Relaxed structures: V3Mn3Sn2

A uniaxial stress strained V3Mn3Sn2 along [010]. Positive strain is tensile. Indices refer to the conventional cell of the ordered crystal (Pm). The atoms and the rest of the lattice relaxed, so that the only stress is the imposed one.

V3Mn3Sn2 (Pm), -2% uniaxial strain along [010], spin-polarized, relaxed in PBEsol:
{"group": "Pm", "cell": {"a": 5.323, "b": 4.177, "c": 5.441, "beta": 113.09}, "sites": [["Mn", "1a", 0.8545, 0, 0.6918], ["Mn", "1b", 0.148, 0.5, 0.2985], ["Mn", "1b", 0.6566, 0.5, 0.8701], ["Sn", "1a", 0.3304, 0, 0.6385], ["Sn", "1b", 0.6776, 0.5, 0.3676], ["V", "1a", 0.3428, 0, 0.1383], ["V", "1a", 0.8718, 0, 0.1221], ["V", "1b", 0.1184, 0.5, 0.8731]]}

V3Mn3Sn2 (Pm), -1% uniaxial strain along [010], spin-polarized, relaxed in PBEsol:
{"group": "Pm", "cell": {"a": 5.32, "b": 4.22, "c": 5.424, "beta": 113.51}, "sites": [["Mn", "1a", 0.8534, 0, 0.69], ["Mn", "1b", 0.1482, 0.5, 0.3007], ["Mn", "1b", 0.6579, 0.5, 0.8676], ["Sn", "1a", 0.3306, 0, 0.6401], ["Sn", "1b", 0.6765, 0.5, 0.3653], ["V", "1a", 0.3422, 0, 0.14], ["V", "1a", 0.8717, 0, 0.1223], ["V", "1b", 0.1195, 0.5, 0.8741]]}

V3Mn3Sn2 (Pm), +1% uniaxial strain along [010], spin-polarized, relaxed in PBEsol (doubtful):
{"group": "Pm", "cell": {"a": 5.317, "b": 4.305, "c": 5.399, "beta": 114.35}, "sites": [["Mn", "1a", 0.8511, 0, 0.6871], ["Mn", "1b", 0.1492, 0.5, 0.3047], ["Mn", "1b", 0.6606, 0.5, 0.8625], ["Sn", "1a", 0.3309, 0, 0.6436], ["Sn", "1b", 0.6747, 0.5, 0.3606], ["V", "1a", 0.3407, 0, 0.1436], ["V", "1a", 0.8715, 0, 0.1225], ["V", "1b", 0.1214, 0.5, 0.8753]]}

V3Mn3Sn2 (Pm), +2% uniaxial strain along [010], spin-polarized, relaxed in PBEsol (doubtful):
{"group": "Pm", "cell": {"a": 5.318, "b": 4.348, "c": 5.39, "beta": 114.83}, "sites": [["Mn", "1a", 0.8497, 0, 0.6862], ["Mn", "1b", 0.1505, 0.5, 0.3061], ["Mn", "1b", 0.6618, 0.5, 0.8593], ["Sn", "1a", 0.3306, 0, 0.6458], ["Sn", "1b", 0.6746, 0.5, 0.3579], ["V", "1a", 0.3395, 0, 0.1463], ["V", "1a", 0.8712, 0, 0.1227], ["V", "1b", 0.1221, 0.5, 0.8756]]}

V3Mn3Sn2 (Pm), +2% uniaxial strain along [010], other dimensions held, spin-polarized, relaxed in PBEsol (doubtful):
{"group": "Pm", "cell": {"a": 5.318, "b": 4.348, "c": 5.411, "beta": 113.93}, "sites": [["Mn", "1a", 0.8508, 0, 0.6871], ["Mn", "1b", 0.1484, 0.5, 0.3042], ["Mn", "1b", 0.6614, 0.5, 0.8631], ["Sn", "1a", 0.3309, 0, 0.6432], ["Sn", "1b", 0.674, 0.5, 0.3609], ["V", "1a", 0.341, 0, 0.1431], ["V", "1a", 0.8723, 0, 0.1227], ["V", "1b", 0.1212, 0.5, 0.8758]]}
